Crystal record: Fe4CoPd2Ni (R3m)

Fe4CoPd2Ni was derived from Fe4CoPt2Ni (R3m; itself made from CoFe by substitution) by replacing Pt by Pd.

How was it computed?
Structure relaxed by LDA in the program VASP. Also run on that structure: r2SCAN (VASP). Relaxed separately: the machine-learned potential MACE-MPA-0.

Computing times, on virtual CPUs of a shared server
Method | k-points | One run
LDA (VASP) | 11×11×11 | 2.8 min on 12 CPUs
r2SCAN (VASP) | 11×11×11 | 12 min on 16 CPUs
MACE-MPA-0 | n/a | under 1 s on 1 CPU
One run is the wall time to compute the 8-atom cell from scratch, at fixed geometry with those k-points, plus any analysis of its bands, orbitals and charges, which differs between methods.

A machine-learned potential finds that this structure, once disturbed, distorts and gains at least 57 meV per atom. The density of states is a broadened average over interpolated bands, and can be 20% or more from the value at the Fermi level itself. The spins were started parallel, and another order may lie lower.

Where are the atoms?
The crystal is trigonal (R3m). Its primitive cell in fractional coordinates:
a, b, c = 4.044, 4.044, 7.078 Å; α, β, γ = 106.6°, 90°, 120°
Fe 0.02 0.04 0.06
Fe 0.2482 0.4964 0.7446
Fe 0.4819 0.9639 0.4458
Fe 0.7507 0.5014 0.2521
Co 0.1339 0.2678 0.4016
Ni 0.3635 0.7271 0.0906
Pd 0.624 0.248 0.872
Pd 0.8777 0.7555 0.6332

What is known of its stability?
At 0 K, MACE-MPA-0 finds it unstable against strain. In LDA it is unstable against its elements.

What does the calculation predict?
Property | LDA | MACE-MPA-0 | r2SCAN
Formation energy (eV/atom) | 0.156 | 0.059 | n/a
Spin moment per atom (μB) | 1.71 | n/a | 1.88
Volume per atom (Å³) | 11.83 | 13.00 | n/a
Density of states at E_F (states/eV per atom) | 1.10 | n/a | 0.89

It has no band gap in LDA.